Crystal record: HfWS4 (P-4m2)

This crystal was built from HfTiS4 (P-4m2; itself made from HfO2 by substitution) by replacing Ti by V, then replacing V by Zr, then replacing Zr by W.

Method
PBEsol: plane-wave DFT (GPAW), gave the structure
PET-OMat-S: machine-learned potential, relaxed for itself
r2SCAN: meta-GGA DFT (VASP), relaxed for itself

Computing times, on virtual CPUs of a shared server
Method | k-points | One run
PBEsol (GPAW) | 9×9×6 | 3.3 min on 2 CPUs
r2SCAN (VASP) | 9×9×6 | not given
HSE06 (VASP) | 5×5×3 | not given
PET-OMat-S | n/a | under 1 s on 1 CPU
One run is the wall time to compute the 6-atom cell from scratch, at fixed geometry with those k-points, plus any analysis of its bands, orbitals and charges, which differs between methods.

A machine-learned potential finds that this structure, once disturbed, distorts and gains at least 274 meV per atom. The density of states is a broadened average over interpolated bands, and can be 20% or more from the value at the Fermi level itself. The formation energy's elemental references include the S8 molecule.

Structure
{"space_group": "P-4m2 (No. 115)", "abc_angstrom": [4.209, 4.209, 6.098], "angles": [90, 90, 90], "sites": [["S", "2g", 0.5, 0, 0.2992], ["S", "2g", 0, 0.5, 0.2293], ["W", "1c", 0.5, 0.5, 0.5], ["Hf", "1a", 0, 0, 0]]}

Stability
At 0 K, PET-OMat-S finds it unstable, with imaginary vibration at the zone centre (down to 66i cm⁻¹).

Properties
Property | Method and value
Formation energy (eV/atom) | PBEsol gives −0.690, PET-OMat-S gives −0.618, r2SCAN gives −0.716
Volume per atom (Å³) | PBEsol gives 18.00, PET-OMat-S gives 18.93, r2SCAN gives 18.60
Density of states at E_F (states/eV per atom) | PBEsol gives 0.70, r2SCAN gives 0.73

It has no band gap in PBEsol, and the states at the Fermi level are mainly W d.